Relaxed structures: Sc4ZrZn

Films of Sc4ZrZn with (110) faces were cut to different thicknesses. Each has the bulk's composition, and bare surfaces. Indices refer to the conventional cell of the ordered crystal (P4/mmm). The in-plane lattice was held at the bulk's, and all atoms relaxed.

Sc4ZrZn (P4/mmm), relaxed in r2SCAN+D3(BJ)-ATM:
{"group": "P4/mmm", "cell": {"a": 3.242, "c": 12.725}, "sites": [["Sc", "2g", 0, 0, 0.3669], ["Sc", "2h", 0.5, 0.5, 0.1732], ["Zn", "1d", 0.5, 0.5, 0.5], ["Zr", "1a", 0, 0, 0]]}

The (110) surface of Sc4ZrZn (P4/mmm), 4.5 Å film, relaxed in r2SCAN:
12
Lattice="12.7948 0 0 0 4.6088 0 0 0 15.2686" pbc="T T F"
Sc 2.255 0 6.613
Zn 6.397 0 6.587
Sc 10.54 0 6.613
Sc 4.616 2.304 6.599
Sc 8.179 2.304 6.599
Zr 0 2.304 6.678
Zr 0 0 8.59
Sc 4.616 0 8.67
Sc 8.179 0 8.67
Sc 2.255 2.304 8.655
Zn 6.397 2.304 8.682
Sc 10.54 2.304 8.655

The (110) surface of Sc4ZrZn (P4/mmm), 4.5 Å film, relaxed in PBEsol:
12
Lattice="12.5886 0 0 0 4.5378 0 0 0 15.2686" pbc="T T F"
Sc 2.169 0 6.601
Sc 10.419 0 6.601
Sc 4.477 2.269 6.595
Sc 8.112 2.269 6.595
Zn 6.294 0 6.676
Zr 0 2.269 6.681
Zr 0 0 8.587
Zn 6.294 2.269 8.593
Sc 4.477 0 8.674
Sc 8.112 0 8.674
Sc 2.169 2.269 8.668
Sc 10.419 2.269 8.668

The (110) surface of Sc4ZrZn (P4/mmm), 4.5 Å film, relaxed in r2SCAN+D3(BJ)-ATM:
12
Lattice="12.724 0 0 0 4.5849 0 0 0 15.2686" pbc="T T F"
Sc 2.241 0 6.608
Zn 6.362 0 6.588
Sc 10.483 0 6.608
Sc 4.59 2.292 6.592
Sc 8.134 2.292 6.592
Zr 0 2.292 6.674
Zr 0 0 8.594
Sc 4.59 0 8.676
Sc 8.134 0 8.676
Sc 2.241 2.292 8.66
Zn 6.362 2.292 8.681
Sc 10.483 2.292 8.66

The (110) surface of Sc4ZrZn (P4/mmm), 6.8 Å film, relaxed in r2SCAN:
18
Lattice="12.7948 0 0 0 4.6088 0 0 0 17.5371" pbc="T T F"
Zn 6.397 0 6.509
Sc 4.748 2.304 6.492
Sc 8.047 2.304 6.492
Sc 2.195 0 6.573
Sc 10.599 0 6.573
Zr 0 2.304 6.862
Zr 0 0 8.769
Sc 4.644 0 8.769
Sc 8.15 0 8.769
Sc 2.356 2.304 8.769
Zn 6.397 2.304 8.769
Sc 10.439 2.304 8.769
Zr 0 2.304 10.675
Sc 2.195 0 10.964
Zn 6.397 0 11.029
Sc 10.599 0 10.964
Sc 4.748 2.304 11.045
Sc 8.047 2.304 11.045

The (110) surface of Sc4ZrZn (P4/mmm), 6.8 Å film, relaxed in PBEsol:
18
Lattice="12.5886 0 0 0 4.5378 0 0 0 17.5371" pbc="T T F"
Sc 4.635 2.269 6.528
Sc 7.954 2.269 6.528
Sc 2.148 0 6.587
Zn 6.294 0 6.609
Sc 10.44 0 6.587
Zr 0 2.269 6.862
Zr 0 0 8.769
Sc 4.49 0 8.769
Sc 8.099 0 8.769
Sc 2.3 2.269 8.769
Zn 6.294 2.269 8.769
Sc 10.289 2.269 8.769
Zr 0 2.269 10.675
Zn 6.294 0 10.928
Sc 2.148 0 10.95
Sc 10.44 0 10.95
Sc 4.635 2.269 11.009
Sc 7.954 2.269 11.009

The (110) surface of Sc4ZrZn (P4/mmm), 6.8 Å film, relaxed in r2SCAN+D3(BJ)-ATM:
18
Lattice="12.724 0 0 0 4.5849 0 0 0 17.5371" pbc="T T F"
Zn 6.362 0 6.52
Sc 4.715 2.292 6.492
Sc 8.009 2.292 6.492
Sc 2.184 0 6.565
Sc 10.54 0 6.565
Zr 0 2.292 6.846
Zr 0 0 8.769
Sc 4.611 0 8.769
Sc 8.113 0 8.769
Sc 2.337 2.292 8.769
Zn 6.362 2.292 8.769
Sc 10.387 2.292 8.769
Zr 0 2.292 10.691
Sc 2.184 0 10.972
Zn 6.362 0 11.017
Sc 10.54 0 10.972
Sc 4.715 2.292 11.045
Sc 8.009 2.292 11.045

The (110) surface of Sc4ZrZn (P4/mmm), 9.1 Å film, relaxed in r2SCAN:
24
Lattice="12.7948 0 0 0 4.6088 0 0 0 19.8057" pbc="T T F"
Zn 6.397 0 6.499
Sc 4.72 2.304 6.524
Sc 8.075 2.304 6.524
Sc 2.235 0 6.558
Sc 10.56 0 6.558
Zr 0 2.304 6.683
Zr 0 0 8.684
Sc 4.646 0 8.701
Sc 8.149 0 8.701
Sc 2.272 2.304 8.675
Sc 10.523 2.304 8.675
Zn 6.397 2.304 8.804
Zn 6.397 0 11.002
Sc 2.272 0 11.131
Sc 10.523 0 11.131
Zr 0 2.304 11.122
Sc 4.646 2.304 11.104
Sc 8.149 2.304 11.104
Zr 0 0 13.122
Sc 2.235 2.304 13.247
Sc 10.56 2.304 13.247
Sc 4.72 0 13.281
Sc 8.075 0 13.281
Zn 6.397 2.304 13.307

The (110) surface of Sc4ZrZn (P4/mmm), 9.1 Å film, relaxed in PBEsol:
24
Lattice="12.5886 0 0 0 4.5378 0 0 0 19.8057" pbc="T T F"
Sc 2.171 0 6.59
Zn 6.294 0 6.58
Sc 10.417 0 6.59
Sc 4.616 2.269 6.562
Sc 7.972 2.269 6.562
Zr 0 2.269 6.76
Zr 0 0 8.738
Sc 4.524 0 8.722
Sc 8.064 0 8.722
Sc 2.234 2.269 8.698
Sc 10.354 2.269 8.698
Zn 6.294 2.269 8.813
Zn 6.294 0 10.992
Sc 2.234 0 11.108
Sc 10.354 0 11.108
Zr 0 2.269 11.067
Sc 4.524 2.269 11.084
Sc 8.064 2.269 11.084
Zr 0 0 13.046
Sc 4.616 0 13.243
Sc 7.972 0 13.243
Sc 2.171 2.269 13.216
Zn 6.294 2.269 13.226
Sc 10.417 2.269 13.216

The (110) surface of Sc4ZrZn (P4/mmm), 9.1 Å film, relaxed in r2SCAN+D3(BJ)-ATM:
24
Lattice="12.724 0 0 0 4.5849 0 0 0 19.8057" pbc="T T F"
Zn 6.362 0 6.511
Sc 4.69 2.292 6.526
Sc 8.034 2.292 6.526
Sc 2.219 0 6.558
Sc 10.505 0 6.558
Zr 0 2.292 6.691
Zr 0 0 8.694
Sc 4.615 0 8.707
Sc 8.109 0 8.707
Sc 2.261 2.292 8.68
Sc 10.463 2.292 8.68
Zn 6.362 2.292 8.806
Zn 6.362 0 10.999
Sc 2.261 0 11.126
Sc 10.463 0 11.126
Zr 0 2.292 11.112
Sc 4.615 2.292 11.098
Sc 8.109 2.292 11.098
Zr 0 0 13.115
Sc 2.219 2.292 13.248
Sc 10.505 2.292 13.248
Sc 4.69 0 13.28
Sc 8.034 0 13.28
Zn 6.362 2.292 13.294
